Relaxed structures: Ni2CuSn

Films of Ni2CuSn with (100) faces were cut to different thicknesses. Each has the bulk's composition, and bare surfaces. Indices refer to the conventional cell of the ordered crystal (Ama2). On the hexagonal axes of the simpler crystal in which Ni and Cu aren't told apart, (100) is of the type {0001}. The in-plane lattice was held at the bulk's, and all atoms relaxed.

Ni2CuSn (Ama2), relaxed in PBEsol (VASP):
{"group": "Ama2", "cell": {"a": 4.237, "b": 9.222, "c": 5.252}, "sites": [["Cu", "4b", 0.25, 0.075, 0.2331], ["Ni", "4b", 0.25, 0.0787, 0.7567], ["Ni", "4b", 0.25, 0.3361, 0.5033], ["Sn", "4b", 0.25, 0.3305, 0.0069]]}

The (100) surface of Ni2CuSn (Ama2), 4.2 Å film, relaxed in PBEsol (VASP):
8
Lattice="5.3064 -0.0002 0 -2.5986 4.5637 0 0 0 15.1183" pbc="T T F"
Sn 2.664 1.504 6.254
Cu -1.324 3.79 6.523
Ni -0.004 1.524 6.629
Ni 1.337 3.768 6.666
Ni 1.383 0.773 8.453
Ni 3.998 0.781 8.489
Cu 2.723 3.073 8.596
Sn 0.054 3.04 8.864

The (100) surface of Ni2CuSn (Ama2), 6.4 Å film, relaxed in PBEsol (VASP):
12
Lattice="5.3064 -0.0002 0 -2.5986 4.5637 0 0 0 17.2366" pbc="T T F"
Sn 2.644 1.503 6.305
Cu -1.347 3.808 6.493
Ni -0.008 1.453 6.606
Ni 1.395 3.816 6.601
Ni 1.353 0.747 8.618
Ni 4.002 0.78 8.618
Sn 0.068 3.034 8.618
Cu 2.719 3.122 8.618
Ni -0.008 1.453 10.631
Ni 1.395 3.816 10.636
Cu -1.347 3.808 10.744
Sn 2.644 1.503 10.932

The (100) surface of Ni2CuSn (Ama2), 8.5 Å film, relaxed in PBEsol (VASP):
16
Lattice="5.3064 -0.0002 0 -2.5986 4.5637 0 0 0 19.3549" pbc="T T F"
Sn 2.653 1.496 6.298
Cu -1.342 3.804 6.487
Ni -0.007 1.484 6.603
Ni 1.368 3.793 6.601
Ni 1.33 0.737 8.576
Ni 4.038 0.759 8.601
Cu 2.718 3.15 8.597
Sn 0.076 3.033 8.671
Sn 2.659 1.482 10.684
Ni -0.005 1.478 10.754
Cu -1.389 3.834 10.758
Ni 1.396 3.796 10.779
Ni 1.346 0.759 12.754
Ni 4.034 0.763 12.752
Cu 2.72 3.095 12.868
Sn 0.067 3.046 13.057
